Relaxed structures: SiSn

In SiSn, every Sn atom was replaced by Ge or Pt. Each began in the structure of SiSn, and the atoms and the lattice relaxed within its symmetry.

SiSn (I213), relaxed in PBEsol (our DFT code):
{"group": "I2_13", "cell": {"a": 7.145}, "sites": [["Si", "8a", 0.1048, 0.1048, 0.1048], ["Sn", "8a", 0.1821, 0.3179, 0.6821]]}

SiSn (I213), relaxed in rev-vdW-DF2 (VASP):
{"group": "I2_13", "cell": {"a": 7.264}, "sites": [["Si", "8a", 0.1126, 0.1126, 0.1126], ["Sn", "8a", 0.1777, 0.3223, 0.6777]]}

SiSn (I213), relaxed in TM (VASP):
{"group": "I2_13", "cell": {"a": 7.072}, "sites": [["Si", "8a", 0.0986, 0.0986, 0.0986], ["Sn", "8a", 0.1858, 0.3142, 0.6858]]}

SiSn (I213), relaxed in HSE06 (our DFT code):
{"group": "I2_13", "cell": {"a": 7.278}, "sites": [["Si", "8a", 0.1253, 0.1253, 0.1253], ["Sn", "8a", 0.1709, 0.3291, 0.6709]]}

SiSn (I213), relaxed in BLYP (SIESTA):
{"group": "I2_13", "cell": {"a": 7.654}, "sites": [["Si", "8a", 0.1326, 0.1326, 0.1326], ["Sn", "8a", 0.1678, 0.3322, 0.6678]]}

SiGe (I213), relaxed in PBEsol (our DFT code):
{"group": "I2_13", "cell": {"a": 6.753}, "sites": [["Ge", "8a", 0.1552, 0.3448, 0.6552], ["Si", "8a", 0.1405, 0.1405, 0.1405]]}

SiGe (I213), relaxed in rev-vdW-DF2 (VASP):
{"group": "I2_13", "cell": {"a": 6.814}, "sites": [["Ge", "8a", 0.155, 0.345, 0.655], ["Si", "8a", 0.142, 0.142, 0.142]]}

SiGe (I213), relaxed in r2SCAN (our DFT code):
{"group": "I2_13", "cell": {"a": 6.794}, "sites": [["Ge", "8a", 0.1546, 0.3454, 0.6546], ["Si", "8a", 0.1442, 0.1442, 0.1442]]}

SiGe (I213), relaxed in HSE06 (our DFT code):
{"group": "I2_13", "cell": {"a": 6.779}, "sites": [["Ge", "8a", 0.1548, 0.3452, 0.6548], ["Si", "8a", 0.1434, 0.1434, 0.1434]]}

SiPt (Pm-3m), unstable to distortion according to a learned potential, relaxed in PBEsol (our DFT code):
{"group": "Pm-3m", "cell": {"a": 3.046}, "sites": [["Pt", "1b", 0.5, 0.5, 0.5], ["Si", "1a", 0, 0, 0]]}

SiPt (Pm-3m), unstable to distortion according to a learned potential, relaxed in rev-vdW-DF2 (VASP):
{"group": "Pm-3m", "cell": {"a": 3.075}, "sites": [["Pt", "1b", 0.5, 0.5, 0.5], ["Si", "1a", 0, 0, 0]]}

SiPt (Pm-3m), unstable to distortion according to a learned potential, relaxed in TM (VASP):
{"group": "Pm-3m", "cell": {"a": 3.038}, "sites": [["Pt", "1b", 0.5, 0.5, 0.5], ["Si", "1a", 0, 0, 0]]}

SiPt (Pm-3m), unstable to distortion according to a learned potential, relaxed in HSE06 (our DFT code):
{"group": "Pm-3m", "cell": {"a": 3.05}, "sites": [["Pt", "1b", 0.5, 0.5, 0.5], ["Si", "1a", 0, 0, 0]]}

SiPt (Pm-3m), unstable to distortion according to a learned potential, relaxed in BLYP (SIESTA):
{"group": "Pm-3m", "cell": {"a": 3.156}, "sites": [["Pt", "1b", 0.5, 0.5, 0.5], ["Si", "1a", 0, 0, 0]]}

SiGe (I213), held on the lattice of SiSn, relaxed in PBEsol (our DFT code):
{"group": "I2_13", "cell": {"a": 7.145}, "sites": [["Ge", "8a", 0.1559, 0.3441, 0.6559], ["Si", "8a", 0.1472, 0.1472, 0.1472]]}

SiGe (I213), held on the lattice of SiSn, relaxed in rev-vdW-DF2 (VASP):
{"group": "I2_13", "cell": {"a": 7.264}, "sites": [["Ge", "8a", 0.1563, 0.3437, 0.6563], ["Si", "8a", 0.1485, 0.1485, 0.1485]]}

SiGe (I213), held on the lattice of SiSn, relaxed in r2SCAN (our DFT code):
{"group": "I2_13", "cell": {"a": 7.328}, "sites": [["Ge", "8a", 0.157, 0.343, 0.657], ["Si", "8a", 0.1508, 0.1508, 0.1508]]}

SiGe (I213), held on the lattice of SiSn, relaxed in TM (VASP):
{"group": "I2_13", "cell": {"a": 7.039}, "sites": [["Ge", "8a", 0.1537, 0.3463, 0.6537], ["Si", "8a", 0.1472, 0.1472, 0.1472]]}

SiGe (I213), held on the lattice of SiSn, relaxed in HSE06 (our DFT code):
{"group": "I2_13", "cell": {"a": 7.278}, "sites": [["Ge", "8a", 0.1567, 0.3433, 0.6567], ["Si", "8a", 0.1502, 0.1502, 0.1502]]}
